Computed properties of Li3AsSe4 (P-43m)

This crystal was modelled from Cu3AsSe4 (P-43m) by replacing Cu by Li.

Method
The geometry is from r2SCAN (VASP, 520 eV cutoff) under symmetry constraints. Values from the hybrid HSE06 (VASP), PBEsol (GPAW) and the machine-learned potential MACE-MPA-0 follow a separate relaxation.

Computing times, on virtual CPUs of a shared Intel Xeon server
Method | k-points | One run
r2SCAN (VASP) | 7×7×7 | not given
r2SCAN (GPAW) | 7×7×7 | 86 s on 2 CPUs
PBEsol (GPAW) | 7×7×7 | 41 s on 2 CPUs
MS2 (GPAW) | 7×7×7 | 2.5 min on 2 CPUs
HSE06 (VASP) | 6×6×6 | not given
MACE-MPA-0 | n/a | under 1 s on 1 CPU
One run is the wall time to compute the 8-atom cell from scratch, at fixed geometry with those k-points, plus any analysis of its bands, orbitals and charges, which differs between methods. HSE06 (VASP) takes its exact exchange from every second k-point along each axis.

The density of states is a broadened average over interpolated bands, and can be 20% or more from the value at the Fermi level itself.

Structure
The crystal is cubic (P-43m). Its primitive cell in fractional coordinates:
a, b, c = 5.755, 5.755, 5.755 Å; α, β, γ = 90°, 90°, 90°
Li 0 0.5 0.5
Li 0.5 0 0.5
Li 0.5 0.5 0
As 0 0 0
Se 0.2344 0.2344 0.2344
Se 0.2344 0.7656 0.7656
Se 0.7656 0.7656 0.2344
Se 0.7656 0.2344 0.7656

Stability
At 0 K, PBEsol finds no imaginary vibration at the zone centre.

Properties
Property | r2SCAN | HSE06 | PBEsol | MACE-MPA-0
Band gap (eV) | 0.39 | 1.10 | 0.00 | n/a
Formation energy (eV/atom) | −0.801 | −0.778 | −0.621 | −0.677
Volume per atom (Å³) | 23.83 | 23.93 | 23.77 | 25.34
Bulk modulus (GPa) | n/a | n/a | 27 | 19
Density of states at E_F (states/eV per atom) | n/a | n/a | 0.27 | n/a
Shear modulus (GPa) | n/a | n/a | 9 | 10
Debye temperature from elasticity (K) | n/a | n/a | 182 | 190
Highest phonon at Γ (cm⁻¹) | n/a | n/a | 372 | 312

In r2SCAN the gap is indirect; the valence edge is mainly Se p; the conduction edge is mainly Se p and As s. BEEF-vdW in the program VASP disagrees on the highest TO phonon at Γ, giving 543 cm⁻¹.